Relaxed structures: Cu2ZrS3

One point defect at a time was put into a sheet of Cu2ZrS3: Cu-on-S antisite (next to 3 Cu and 1 Zr); S vacancy (next to 2 Cu and 2 Zr). The perfect cell has 36 atoms. Its lattice was held, and the atoms relaxed.

A sheet of Cu2ZrS3, relaxed in r2SCAN:
36
Lattice="10.9709 0 0 0 10.9782 0 0 0 16.1235" pbc="T T F"
S 2.743 6.237 6.485
S 6.4 6.237 6.485
S 10.057 6.237 6.485
S 0.914 9.81 6.628
S 4.571 9.81 6.628
S 8.228 9.81 6.628
S 0.914 2.629 6.652
S 4.571 2.629 6.652
S 8.228 2.629 6.652
Cu 0.914 7.537 7.139
Cu 4.571 7.537 7.139
Cu 8.228 7.537 7.139
Zr 0.914 4.751 7.751
Zr 4.571 4.751 7.751
Zr 8.228 4.751 7.751
Cu 0.914 0.717 8.028
Cu 4.571 0.717 8.028
Cu 8.228 0.717 8.028
Cu 2.743 2.562 8.096
Cu 6.4 2.562 8.096
Cu 10.057 2.562 8.096
Zr 2.743 9.505 8.373
Zr 6.4 9.505 8.373
Zr 10.057 9.505 8.373
Cu 2.743 6.719 8.985
Cu 6.4 6.719 8.985
Cu 10.057 6.719 8.985
S 2.743 0.649 9.472
S 6.4 0.649 9.472
S 10.057 0.649 9.472
S 2.743 4.447 9.495
S 6.4 4.447 9.495
S 10.057 4.447 9.495
S 0.914 8.019 9.639
S 4.571 8.019 9.639
S 8.228 8.019 9.639

A sheet of Cu2ZrS3, relaxed in PBEsol:
36
Lattice="10.8537 0 0 0 10.8279 0 0 0 16.1235" pbc="T T F"
S 2.713 6.161 6.489
S 6.331 6.161 6.489
S 9.949 6.161 6.489
S 0.904 2.576 6.643
S 4.522 2.576 6.643
S 8.14 2.576 6.643
S 0.904 9.687 6.618
S 4.522 9.687 6.618
S 8.14 9.687 6.618
Cu 0.904 7.442 7.168
Cu 4.522 7.442 7.168
Cu 8.14 7.442 7.168
Zr 0.904 4.687 7.759
Zr 4.522 4.687 7.759
Zr 8.14 4.687 7.759
Cu 0.904 0.701 8.037
Cu 4.522 0.701 8.037
Cu 8.14 0.701 8.037
Cu 2.713 2.532 8.086
Cu 6.331 2.532 8.086
Cu 9.949 2.532 8.086
Zr 2.713 9.374 8.364
Zr 6.331 9.374 8.364
Zr 9.949 9.374 8.364
Cu 2.713 6.619 8.955
Cu 6.331 6.619 8.955
Cu 9.949 6.619 8.955
S 2.713 0.658 9.48
S 6.331 0.658 9.48
S 9.949 0.658 9.48
S 2.713 4.374 9.505
S 6.331 4.374 9.505
S 9.949 4.374 9.505
S 0.904 7.901 9.634
S 4.522 7.901 9.634
S 8.14 7.901 9.634

A sheet of Cu2ZrS3, relaxed in r2SCAN+D3(BJ):
36
Lattice="10.923 0 0 0 10.9131 0 0 0 16.1235" pbc="T T F"
S 2.731 6.202 6.479
S 6.372 6.202 6.479
S 10.013 6.202 6.479
S 0.91 2.606 6.636
S 4.551 2.606 6.636
S 8.192 2.606 6.636
S 0.91 9.761 6.628
S 4.551 9.761 6.628
S 8.192 9.761 6.628
Cu 0.91 7.498 7.136
Cu 4.551 7.498 7.136
Cu 8.192 7.498 7.136
Zr 0.91 4.721 7.746
Zr 4.551 4.721 7.746
Zr 8.192 4.721 7.746
Cu 0.91 0.717 8.035
Cu 4.551 0.717 8.035
Cu 8.192 0.717 8.035
Cu 2.731 2.541 8.089
Cu 6.372 2.541 8.089
Cu 10.013 2.541 8.089
Zr 2.731 9.451 8.377
Zr 6.372 9.451 8.377
Zr 10.013 9.451 8.377
Cu 2.731 6.674 8.988
Cu 6.372 6.674 8.988
Cu 10.013 6.674 8.988
S 2.731 0.653 9.487
S 6.372 0.653 9.487
S 10.013 0.653 9.487
S 2.731 4.411 9.496
S 6.372 4.411 9.496
S 10.013 4.411 9.496
S 0.91 7.97 9.645
S 4.551 7.97 9.645
S 8.192 7.97 9.645

A neutral Cu-on-S antisite (next to 3 Cu and 1 Zr) in a sheet of Cu2ZrS3, 36-atom cell, spin-polarized, relaxed in r2SCAN:
36
Lattice="10.9709 0 0 0 10.9782 0 0 0 16.1235" pbc="T T F"
S 2.743 6.233 6.472
S 6.401 6.248 6.485
S 10.056 6.248 6.485
S 0.862 2.6 6.592
S 4.624 2.6 6.592
S 0.904 9.8 6.648
S 4.581 9.8 6.648
S 8.228 2.624 6.662
S 8.228 9.831 6.661
Cu 8.228 7.552 7.15
Cu 0.92 7.538 7.15
Cu 4.565 7.538 7.15
Zr 0.901 4.732 7.704
Zr 4.584 4.732 7.704
Cu 2.743 2.501 7.85
Zr 8.228 4.758 7.752
Cu 0.916 0.736 8.05
Cu 4.569 0.736 8.05
Cu 8.228 0.728 8.084
Cu 6.412 2.555 8.101
Cu 10.044 2.555 8.101
Zr 2.743 9.502 8.368
Zr 6.406 9.504 8.42
Zr 10.05 9.504 8.42
Cu 2.743 6.685 8.946
Cu 6.377 6.718 8.991
Cu 10.08 6.718 8.991
S 2.743 4.351 9.42
S 6.346 0.676 9.507
S 10.11 0.676 9.507
S 6.383 4.443 9.486
S 10.073 4.443 9.486
Cu 2.743 0.861 9.621
S 0.944 8.014 9.655
S 4.541 8.014 9.655
S 8.228 7.992 9.659

A neutral Cu-on-S antisite (next to 3 Cu and 1 Zr) in a sheet of Cu2ZrS3, 36-atom cell, spin-polarized, relaxed in PBEsol:
36
Lattice="10.8537 0 0 0 10.8279 0 0 0 16.1235" pbc="T T F"
S 2.713 6.164 6.479
S 6.334 6.175 6.49
S 9.947 6.175 6.49
S 0.848 2.545 6.584
S 4.579 2.545 6.584
S 0.895 9.677 6.638
S 4.531 9.677 6.638
S 8.14 2.568 6.654
S 8.14 9.708 6.654
Cu 0.91 7.443 7.182
Cu 4.517 7.443 7.182
Cu 8.14 7.455 7.186
Zr 0.89 4.668 7.712
Zr 4.537 4.668 7.712
Cu 2.713 2.489 7.844
Zr 8.14 4.694 7.761
Cu 0.894 0.719 8.046
Cu 4.533 0.719 8.046
Cu 8.14 0.712 8.096
Cu 6.345 2.525 8.095
Cu 9.936 2.525 8.095
Zr 2.713 9.37 8.36
Zr 6.338 9.372 8.412
Zr 9.943 9.372 8.412
Cu 2.713 6.581 8.923
Cu 6.31 6.617 8.962
Cu 9.971 6.617 8.962
S 2.713 4.274 9.429
S 6.279 0.682 9.516
S 10.002 0.682 9.516
S 6.314 4.371 9.498
S 9.967 4.371 9.498
Cu 2.713 0.865 9.617
S 0.935 7.898 9.648
S 4.492 7.898 9.648
S 8.14 7.873 9.657

A neutral Cu-on-S antisite (next to 3 Cu and 1 Zr) in a sheet of Cu2ZrS3, 36-atom cell, spin-polarized, relaxed in r2SCAN+D3(BJ):
36
Lattice="10.923 0 0 0 10.9131 0 0 0 16.1235" pbc="T T F"
S 2.731 6.198 6.468
S 6.373 6.213 6.479
S 10.012 6.213 6.479
S 0.854 2.576 6.574
S 4.607 2.576 6.574
S 8.192 2.601 6.648
S 0.9 9.75 6.648
S 4.561 9.75 6.648
S 8.192 9.783 6.661
Cu 8.192 7.512 7.145
Cu 0.917 7.497 7.152
Cu 4.545 7.497 7.152
Zr 0.897 4.7 7.698
Zr 4.564 4.7 7.698
Zr 8.192 4.729 7.749
Cu 2.731 2.481 7.834
Cu 0.913 0.735 8.057
Cu 4.549 0.735 8.057
Cu 8.192 0.728 8.094
Cu 6.384 2.534 8.094
Cu 10 2.534 8.094
Zr 6.379 9.449 8.424
Zr 10.006 9.449 8.424
Zr 2.731 9.453 8.374
Cu 2.731 6.639 8.95
Cu 6.347 6.673 8.994
Cu 10.037 6.673 8.994
S 2.731 4.309 9.418
S 6.317 0.68 9.523
S 10.068 0.68 9.523
S 6.354 4.407 9.487
S 10.03 4.407 9.487
Cu 2.731 0.879 9.632
S 8.192 7.941 9.665
S 0.941 7.967 9.662
S 4.52 7.967 9.662

A neutral S vacancy (next to 2 Cu and 2 Zr) in a sheet of Cu2ZrS3, 36-atom cell, relaxed in r2SCAN:
35
Lattice="10.9709 0 0 0 10.9782 0 0 0 16.1235" pbc="T T F"
S 6.4 6.198 6.439
S 4.563 2.653 6.618
S 8.237 2.653 6.618
S 2.693 6.349 6.619
S 10.107 6.349 6.619
S 4.497 9.754 6.576
S 8.303 9.754 6.576
S 0.914 2.7 6.683
Cu 0.914 7.936 6.986
Cu 4.632 7.51 7.089
Cu 8.167 7.51 7.089
Zr 0.914 4.816 7.816
Zr 4.554 4.762 7.754
Zr 8.245 4.762 7.754
Cu 4.558 0.677 7.929
Cu 8.241 0.677 7.929
Cu 6.4 2.562 8.039
Cu 2.78 2.578 8.081
Cu 10.02 2.578 8.081
Cu 0.914 0.921 8.21
Zr 6.4 9.488 8.276
Zr 2.74 9.358 8.392
Zr 10.059 9.358 8.392
Cu 6.4 6.703 8.965
Cu 2.739 6.667 9.191
Cu 10.06 6.667 9.191
S 2.768 0.564 9.386
S 6.4 0.63 9.365
S 10.031 0.564 9.386
S 2.766 4.399 9.537
S 6.4 4.432 9.469
S 10.033 4.399 9.537
S 4.605 8.017 9.642
S 8.195 8.017 9.642
S 0.914 7.973 9.764

A neutral S vacancy (next to 2 Cu and 2 Zr) in a sheet of Cu2ZrS3, 36-atom cell, relaxed in PBEsol:
35
Lattice="10.8537 0 0 0 10.8279 0 0 0 16.1235" pbc="T T F"
S 6.331 6.17 6.474
S 4.515 2.591 6.599
S 8.148 2.591 6.599
S 2.668 6.233 6.56
S 9.995 6.233 6.56
S 4.425 9.644 6.583
S 8.238 9.644 6.583
S 0.904 2.582 6.668
Cu 4.535 7.423 7.17
Cu 8.128 7.423 7.17
Cu 0.904 7.659 7.195
Zr 4.509 4.694 7.745
Zr 8.154 4.694 7.745
Zr 0.904 4.713 7.771
Cu 4.513 0.677 7.949
Cu 8.149 0.677 7.949
Cu 6.331 2.53 8.026
Cu 2.75 2.544 8.071
Cu 9.912 2.544 8.071
Cu 0.904 0.889 8.26
Zr 6.331 9.362 8.266
Zr 2.716 9.288 8.416
Zr 9.947 9.288 8.416
Cu 6.331 6.602 8.942
Cu 2.711 6.588 9.026
Cu 9.952 6.588 9.026
S 2.765 0.615 9.447
S 6.331 0.636 9.384
S 9.897 0.615 9.447
S 2.729 4.345 9.517
S 9.934 4.345 9.517
S 6.331 4.355 9.472
S 4.549 7.91 9.641
S 8.113 7.91 9.641
S 0.904 7.859 9.734

A neutral S vacancy (next to 2 Cu and 2 Zr) in a sheet of Cu2ZrS3, 36-atom cell, relaxed in r2SCAN+D3(BJ):
35
Lattice="10.923 0 0 0 10.9131 0 0 0 16.1235" pbc="T T F"
S 6.372 6.157 6.429
S 4.543 2.633 6.605
S 8.2 2.633 6.605
S 2.681 6.319 6.617
S 10.062 6.319 6.617
S 4.477 9.709 6.576
S 8.266 9.709 6.576
S 0.91 2.678 6.668
Cu 0.91 7.901 6.966
Cu 4.619 7.472 7.082
Cu 8.124 7.472 7.082
Zr 4.533 4.735 7.751
Zr 8.211 4.735 7.751
Zr 0.91 4.788 7.813
Cu 4.538 0.679 7.939
Cu 8.205 0.679 7.939
Cu 6.372 2.543 8.035
Cu 2.765 2.556 8.074
Cu 9.978 2.556 8.074
Cu 0.91 0.896 8.183
Zr 6.372 9.437 8.285
Zr 2.727 9.303 8.392
Zr 10.017 9.303 8.392
Cu 6.372 6.66 8.966
Cu 2.729 6.621 9.215
Cu 10.015 6.621 9.215
S 2.75 0.565 9.397
S 6.372 0.635 9.385
S 9.993 0.565 9.397
S 2.753 4.361 9.538
S 6.372 4.398 9.47
S 9.991 4.361 9.538
S 4.586 7.969 9.648
S 8.158 7.969 9.648
S 0.91 7.925 9.77
